Relaxed structures: NiPt

In NiPt, a fraction x of the Ni atoms was replaced by Co. Every composition used one cell of 8 atoms with 4 of these sites, and the atoms and the lattice relaxed.

NiPt (C2/m), spin-polarized, relaxed in PBEsol:
{"group": "C2/m", "cell": {"a": 8.78, "b": 2.686, "c": 4.464, "beta": 101.96}, "sites": [["Ni", "4i", 0.1307, 0, 0.3702], ["Pt", "4i", 0.12, 0.5, 0.855]]}

NiPt (started in C2/m), spin-polarized, relaxed in r2SCAN:
{"group": "P-1", "cell": {"a": 2.711, "b": 4.481, "c": 4.621, "alpha": 101.39, "beta": 107.04, "gamma": 90.0}, "sites": [["Ni", "2i", 0.1307, 0.3702, 0.2615], ["Pt", "2i", 0.3803, 0.1461, 0.7606]]}

CoNi3Pt4 (P1), spin-polarized, relaxed in r2SCAN:
8
Lattice="-4.4327 1.3525 -0.0137 0.9163 2.6995 -4.4133 0.9183 -2.7041 -4.4158" pbc="T T T"
Co -1.791 1.355 -7.209
Ni 0.108 -0.002 -6.042
Pt -2.304 0 -5.078
Pt -2.309 2.702 -5.066
Pt -0.286 -1.349 -3.782
Pt -0.28 1.348 -3.766
Ni -2.713 1.344 -2.8
Ni -0.816 -0.005 -1.629

CoNiPt2 (P-1), spin-polarized, relaxed in r2SCAN:
{"group": "P-1", "cell": {"a": 4.672, "b": 5.245, "c": 5.27, "alpha": 61.95, "beta": 69.95, "gamma": 87.82}, "sites": [["Co", "2i", 0.2708, 0.8869, 0.7439], ["Ni", "2i", 0.2647, 0.3787, 0.2539], ["Pt", "2i", 0.2356, 0.3854, 0.7674], ["Pt", "2i", 0.2373, 0.882, 0.264]]}

Co3NiPt4 (P1), spin-polarized, relaxed in r2SCAN:
8
Lattice="-4.4536 1.3517 0.0357 0.9675 2.6888 -4.4308 0.973 -2.6998 -4.4364" pbc="T T T"
Co -1.676 1.384 -7.209
Ni 0.155 0.01 -6.054
Pt -2.284 -0.001 -5.097
Pt -2.291 2.689 -5.044
Pt -0.235 -1.351 -3.779
Pt -0.232 1.341 -3.745
Co -2.64 1.309 -2.78
Co -0.85 -0.018 -1.619

CoPt (P-1), spin-polarized, relaxed in PBEsol:
{"group": "P-1", "cell": {"a": 2.664, "b": 4.519, "c": 4.592, "alpha": 101.34, "beta": 106.85, "gamma": 90.01}, "sites": [["Co", "2i", 0.1322, 0.3707, 0.2649], ["Pt", "2i", 0.3808, 0.148, 0.7616]]}

CoPt (P-1), spin-polarized, relaxed in r2SCAN:
{"group": "P-1", "cell": {"a": 2.677, "b": 4.576, "c": 4.645, "alpha": 102.22, "beta": 106.74, "gamma": 90.01}, "sites": [["Co", "2i", 0.1344, 0.3644, 0.2686], ["Pt", "2i", 0.3816, 0.1522, 0.7634]]}
